Au5Ag4Al (P4/mmm)

The starting structure is a calculated one from the Alexandria database (agm006116023).

We optimised the atoms and lattice with plane-wave r2SCAN in our DFT code, keeping the symmetry. For comparison we relaxed it with PBEsol (our DFT code) and the machine-learned potential PET-MAD-S 1.6.

Computing times, on virtual CPUs of a shared AMD EPYC server
Method | k-points | One run
r2SCAN (our DFT code) | 11×11×2 | 66 s on 1 CPU
r2SCAN (VASP) | 11×11×2 | not given
PBEsol (our DFT code) | 11×11×2 | 52 s on 1 CPU
v2-sregTM (VASP) | 11×11×2 | not given
r2SCAN+rVV10 (our DFT code) | 11×11×2 | 36 s on 1 CPU
HSE06 (our DFT code) | 10×10×2 | 39 s on 8 CPUs
PET-MAD-S 1.6 | n/a | under 1 s on 1 CPU
One run is the wall time to compute the 10-atom cell from scratch, at fixed geometry with those k-points, plus any analysis of its bands, orbitals and charges, which differs between methods.

The density of states is a broadened average over interpolated bands, and can be 20% or more from the value at the Fermi level itself.

The crystal is tetragonal (P4/mmm). Its primitive cell in extended XYZ format, in Å:
10
Lattice="2.9469 0 0 0 2.9469 0 0 0 19.7056" pbc="T T T"
Al 0 0 9.853
Ag 0 0 2.026
Ag 0 0 17.679
Ag 0 0 6.068
Ag 0 0 13.638
Au 1.473 1.473 0
Au 1.473 1.473 4.053
Au 1.473 1.473 15.652
Au 1.473 1.473 8.165
Au 1.473 1.473 11.54

Property | r2SCAN | PBEsol | PET-MAD-S 1.6
Formation energy (eV/atom) | −0.138 | −0.132 | −0.123
Volume per atom (Å³) | 17.11 | 16.59 | 17.26
Bulk modulus (GPa) | n/a | 144 | 105
Density of states at E_F (states/eV per atom) | 0.26 | 0.27 | n/a
Shear modulus (GPa) | n/a | 28 | 25
Debye temperature from elasticity (K) | n/a | 185 | 175
Highest phonon at Γ (cm⁻¹) | n/a | 277 | 270

It has no band gap in r2SCAN. It has none in HSE06 either.

At 0 K, PBEsol finds no imaginary vibration at the zone centre.